Relaxed structures: CaYPd5Si2

One point defect at a time was put into CaYPd5Si2: Si vacancy; Pd vacancy (12-fold site); Pd interstitial. The perfect cell has 36 atoms. Its lattice was held, and the atoms relaxed.

CaYPd5Si2 (P4/mmm), relaxed in r2SCAN+rVV10:
{"group": "P4/mmm", "cell": {"a": 4.146, "c": 8.831}, "sites": [["Ca", "1a", 0, 0, 0], ["Pd", "1c", 0.5, 0.5, 0], ["Pd", "4i", 0, 0.5, 0.2339], ["Si", "2h", 0.5, 0.5, 0.3664], ["Y", "1b", 0, 0, 0.5]]}

A neutral Si vacancy in CaYPd5Si2 (P4/mmm), 36-atom cell, relaxed in r2SCAN:
{"group": "I4mm", "cell": {"a": 8.33, "c": 17.725}, "sites": [["Ca", "8c", 0.2469, 0.2469, 0.2513], ["Pd", "2a", 0, 0, 0.2516], ["Pd", "2a", 0, 0, 0.747], ["Pd", "4b", 0, 0.5, 0.2519], ["Pd", "8d", 0, 0.236, 0.3721], ["Pd", "8d", 0, 0.2481, 0.8669], ["Pd", "8d", 0, 0.2514, 0.1307], ["Pd", "8d", 0, 0.2569, 0.6334], ["Si", "2a", 0, 0, 0.0674], ["Si", "2a", 0, 0, 0.5795], ["Si", "2a", 0, 0, 0.9338], ["Si", "4b", 0, 0.5, 0.0627], ["Si", "4b", 0, 0.5, 0.4275], ["Y", "8c", 0.2449, 0.2449, 0.4965]]}

A neutral Si vacancy in CaYPd5Si2 (P4/mmm), 36-atom cell, relaxed in PBEsol:
{"group": "I4mm", "cell": {"a": 8.247, "c": 17.648}, "sites": [["Ca", "8c", 0.2475, 0.2475, 0.7513], ["Pd", "2a", 0, 0, 0.2484], ["Pd", "2a", 0, 0, 0.7517], ["Pd", "4b", 0, 0.5, 0.2516], ["Pd", "8d", 0, 0.2361, 0.8717], ["Pd", "8d", 0, 0.2485, 0.3666], ["Pd", "8d", 0, 0.2516, 0.6321], ["Pd", "8d", 0, 0.2527, 0.1331], ["Si", "2a", 0, 0, 0.0707], ["Si", "2a", 0, 0, 0.4343], ["Si", "2a", 0, 0, 0.568], ["Si", "4b", 0, 0.5, 0.0642], ["Si", "4b", 0, 0.5, 0.4283], ["Y", "8c", 0.2456, 0.2456, 0.9966]]}

A neutral Si vacancy in CaYPd5Si2 (P4/mmm), 36-atom cell, relaxed in r2SCAN+rVV10:
{"group": "I4mm", "cell": {"a": 8.292, "c": 17.661}, "sites": [["Ca", "8c", 0.2472, 0.2472, 0.7513], ["Pd", "2a", 0, 0, 0.2477], ["Pd", "2a", 0, 0, 0.7515], ["Pd", "4b", 0, 0.5, 0.2517], ["Pd", "8d", 0, 0.236, 0.8717], ["Pd", "8d", 0, 0.2484, 0.3666], ["Pd", "8d", 0, 0.2515, 0.6315], ["Pd", "8d", 0, 0.2549, 0.1334], ["Si", "2a", 0, 0, 0.0752], ["Si", "2a", 0, 0, 0.434], ["Si", "2a", 0, 0, 0.5675], ["Si", "4b", 0, 0.5, 0.0635], ["Si", "4b", 0, 0.5, 0.428], ["Y", "8c", 0.2452, 0.2452, 0.9966]]}

A neutral Pd vacancy (12-fold site) in CaYPd5Si2 (P4/mmm), 36-atom cell, relaxed in r2SCAN:
{"group": "Imm2", "cell": {"a": 8.33, "b": 8.33, "c": 17.725}, "sites": [["Ca", "4c", 0.2359, 0, 0.2574], ["Ca", "4c", 0.2466, 0, 0.748], ["Pd", "2a", 0, 0, 0.1328], ["Pd", "2a", 0, 0, 0.6312], ["Pd", "2a", 0, 0, 0.8674], ["Pd", "2b", 0, 0.5, 0.1311], ["Pd", "2b", 0, 0.5, 0.3668], ["Pd", "2b", 0, 0.5, 0.637], ["Pd", "2b", 0, 0.5, 0.8676], ["Pd", "4d", 0, 0.2534, 0.7511], ["Pd", "4d", 0, 0.2587, 0.2495], ["Pd", "8e", 0.2487, 0.254, 0.6323], ["Pd", "8e", 0.25, 0.2434, 0.8679], ["Si", "4d", 0, 0.2407, 0.4299], ["Si", "4d", 0, 0.2501, 0.0672], ["Si", "4d", 0, 0.2512, 0.9333], ["Si", "4d", 0, 0.2531, 0.5649], ["Y", "4c", 0.2456, 0.5, 0.4989], ["Y", "4c", 0.2459, 0, 0.4991]]}

A neutral Pd vacancy (12-fold site) in CaYPd5Si2 (P4/mmm), 36-atom cell, relaxed in PBEsol:
{"group": "Imm2", "cell": {"a": 8.247, "b": 8.247, "c": 17.648}, "sites": [["Ca", "4c", 0.2356, 0.5, 0.7576], ["Ca", "4c", 0.2467, 0.5, 0.2481], ["Pd", "2a", 0, 0, 0.137], ["Pd", "2a", 0, 0, 0.3671], ["Pd", "2a", 0, 0, 0.6321], ["Pd", "2a", 0, 0, 0.8671], ["Pd", "2b", 0, 0.5, 0.1318], ["Pd", "2b", 0, 0.5, 0.3666], ["Pd", "2b", 0, 0.5, 0.6337], ["Pd", "4d", 0, 0.2411, 0.7498], ["Pd", "4d", 0, 0.2462, 0.2509], ["Pd", "8e", 0.2484, 0.246, 0.133], ["Pd", "8e", 0.2492, 0.257, 0.3672], ["Si", "4d", 0, 0.2472, 0.0644], ["Si", "4d", 0, 0.2492, 0.4336], ["Si", "4d", 0, 0.2502, 0.5674], ["Si", "4d", 0, 0.2644, 0.9283], ["Y", "4c", 0.2457, 0, 0.9987], ["Y", "4c", 0.2478, 0.5, 0.9997]]}

A neutral Pd vacancy (12-fold site) in CaYPd5Si2 (P4/mmm), 36-atom cell, relaxed in r2SCAN+rVV10:
{"group": "Imm2", "cell": {"a": 8.292, "b": 8.292, "c": 17.661}, "sites": [["Ca", "4c", 0.2357, 0.5, 0.7576], ["Ca", "4c", 0.2467, 0.5, 0.248], ["Pd", "2a", 0, 0, 0.1374], ["Pd", "2a", 0, 0, 0.3671], ["Pd", "2a", 0, 0, 0.6318], ["Pd", "2a", 0, 0, 0.8665], ["Pd", "2b", 0, 0.5, 0.1318], ["Pd", "2b", 0, 0.5, 0.3668], ["Pd", "2b", 0, 0.5, 0.6333], ["Pd", "4d", 0, 0.2417, 0.7497], ["Pd", "4d", 0, 0.2467, 0.251], ["Pd", "8e", 0.2485, 0.2459, 0.1328], ["Pd", "8e", 0.2496, 0.2567, 0.3674], ["Si", "4d", 0, 0.247, 0.0646], ["Si", "4d", 0, 0.2488, 0.4334], ["Si", "4d", 0, 0.25, 0.5673], ["Si", "4d", 0, 0.2612, 0.9292], ["Y", "4c", 0.2454, 0, 0.9987], ["Y", "4c", 0.2464, 0.5, 0.9993]]}

A neutral Pd interstitial in CaYPd5Si2 (P4/mmm), 36-atom cell, relaxed in r2SCAN:
{"group": "Imm2", "cell": {"a": 8.33, "b": 17.725, "c": 8.33}, "sites": [["Ca", "8e", 0.2479, 0.252, 0.2506], ["Pd", "2b", 0, 0.5, 0.7543], ["Pd", "4d", 0, 0.1346, 0.7503], ["Pd", "4d", 0, 0.1357, 0.2505], ["Pd", "4d", 0, 0.2481, 0.4984], ["Pd", "4d", 0, 0.2482, 0.0027], ["Pd", "4d", 0, 0.3538, 0.7503], ["Pd", "4d", 0, 0.3657, 0.2519], ["Pd", "8e", 0.2488, 0.1334, 0.4993], ["Pd", "8e", 0.2493, 0.1332, 0.0019], ["Si", "4d", 0, 0.0675, 0.5074], ["Si", "4d", 0, 0.0677, 0.9932], ["Si", "4d", 0, 0.4279, 0.0025], ["Si", "4d", 0, 0.4292, 0.501], ["Y", "4c", 0.1988, 0, 0.2495], ["Y", "4c", 0.2448, 0.5, 0.2507]]}

A neutral Pd interstitial in CaYPd5Si2 (P4/mmm), 36-atom cell, relaxed in PBEsol:
{"group": "Imm2", "cell": {"a": 8.247, "b": 17.648, "c": 8.247}, "sites": [["Ca", "8e", 0.2483, 0.2482, 0.7493], ["Pd", "2a", 0, 0, 0.2479], ["Pd", "4d", 0, 0.1354, 0.7488], ["Pd", "4d", 0, 0.146, 0.2495], ["Pd", "4d", 0, 0.2518, 0.9972], ["Pd", "4d", 0, 0.2518, 0.5014], ["Pd", "4d", 0, 0.3637, 0.7493], ["Pd", "4d", 0, 0.3647, 0.2494], ["Pd", "8e", 0.249, 0.366, 0.5007], ["Pd", "8e", 0.2493, 0.3661, 0.9979], ["Si", "4d", 0, 0.0709, 0.5006], ["Si", "4d", 0, 0.0715, 0.9972], ["Si", "4d", 0, 0.4321, 0.0065], ["Si", "4d", 0, 0.4322, 0.4923], ["Y", "4c", 0.1982, 0.5, 0.7497], ["Y", "4c", 0.2443, 0, 0.7492]]}

A neutral Pd interstitial in CaYPd5Si2 (P4/mmm), 36-atom cell, relaxed in r2SCAN+rVV10:
{"group": "Imm2", "cell": {"a": 8.292, "b": 17.661, "c": 8.292}, "sites": [["Ca", "8e", 0.248, 0.2481, 0.7493], ["Pd", "2a", 0, 0, 0.2478], ["Pd", "4d", 0, 0.1349, 0.7488], ["Pd", "4d", 0, 0.1464, 0.2495], ["Pd", "4d", 0, 0.2518, 0.997], ["Pd", "4d", 0, 0.2519, 0.5016], ["Pd", "4d", 0, 0.3639, 0.7494], ["Pd", "4d", 0, 0.3647, 0.2494], ["Pd", "8e", 0.249, 0.3662, 0.5008], ["Pd", "8e", 0.2492, 0.3663, 0.9978], ["Si", "4d", 0, 0.071, 0.5002], ["Si", "4d", 0, 0.0715, 0.9975], ["Si", "4d", 0, 0.4324, 0.0068], ["Si", "4d", 0, 0.4325, 0.492], ["Y", "4c", 0.1988, 0.5, 0.7497], ["Y", "4c", 0.2448, 0, 0.7493]]}
